Relaxed structures: Ir2B3

In Ir2B3, every Ir atom was replaced by Os or Pt. Each began in the structure of Ir2B3, and the atoms and the lattice relaxed within its symmetry.

Ir2B3 (P63/mmc), relaxed in LDA (ABINIT):
{"group": "P6_3/mmc", "cell": {"a": 3.076, "c": 12.038}, "sites": [["B", "2c", "1/3", "2/3", 0.25], ["B", "4f", "1/3", "2/3", 0.0389], ["Ir", "4f", "1/3", "2/3", 0.6392]]}

Ir2B3 (P63/mmc), relaxed in mBEEF (VASP):
{"group": "P6_3/mmc", "cell": {"a": 3.092, "c": 11.994}, "sites": [["B", "2c", "1/3", "2/3", 0.25], ["B", "4f", "1/3", "2/3", 0.0395], ["Ir", "4f", "1/3", "2/3", 0.6396]]}

Ir2B3 (P63/mmc), relaxed in LAK (VASP):
{"group": "P6_3/mmc", "cell": {"a": 3.141, "c": 12.114}, "sites": [["B", "2c", "1/3", "2/3", 0.25], ["B", "4f", "1/3", "2/3", 0.0397], ["Ir", "4f", "1/3", "2/3", 0.6385]]}

Os2B3 (P63/mmc), relaxed in LDA (ABINIT):
{"group": "P6_3/mmc", "cell": {"a": 2.9, "c": 12.779}, "sites": [["B", "2c", "1/3", "2/3", 0.25], ["B", "4f", "1/3", "2/3", 0.0309], ["Os", "4f", "1/3", "2/3", 0.6401]]}

Os2B3 (P63/mmc), relaxed in mBEEF (VASP):
{"group": "P6_3/mmc", "cell": {"a": 2.907, "c": 12.791}, "sites": [["B", "2c", "1/3", "2/3", 0.25], ["B", "4f", "1/3", "2/3", 0.0302], ["Os", "4f", "1/3", "2/3", 0.6404]]}

Os2B3 (P63/mmc), relaxed in LAK (VASP):
{"group": "P6_3/mmc", "cell": {"a": 2.946, "c": 12.919}, "sites": [["B", "2c", "1/3", "2/3", 0.25], ["B", "4f", "1/3", "2/3", 0.0305], ["Os", "4f", "1/3", "2/3", 0.6399]]}

Pt2B3 (P63/mmc), unstable to distortion according to a learned potential, relaxed in r2SCAN (VASP) (doubtful: two programs disagree under PBEsol):
{"group": "P6_3/mmc", "cell": {"a": 3.028, "c": 13.554}, "sites": [["B", "2c", "1/3", "2/3", 0.25], ["B", "4f", "1/3", "2/3", 0.0089], ["Pt", "4f", "1/3", "2/3", 0.6521]]}

Pt2B3 (P63/mmc), unstable to distortion according to a learned potential, relaxed in PBEsol (VASP) (doubtful: two programs disagree under PBEsol):
{"group": "P6_3/mmc", "cell": {"a": 3.031, "c": 13.153}, "sites": [["B", "2c", "1/3", "2/3", 0.25], ["B", "4f", "1/3", "2/3", 0.0148], ["Pt", "4f", "1/3", "2/3", 0.6493]]}
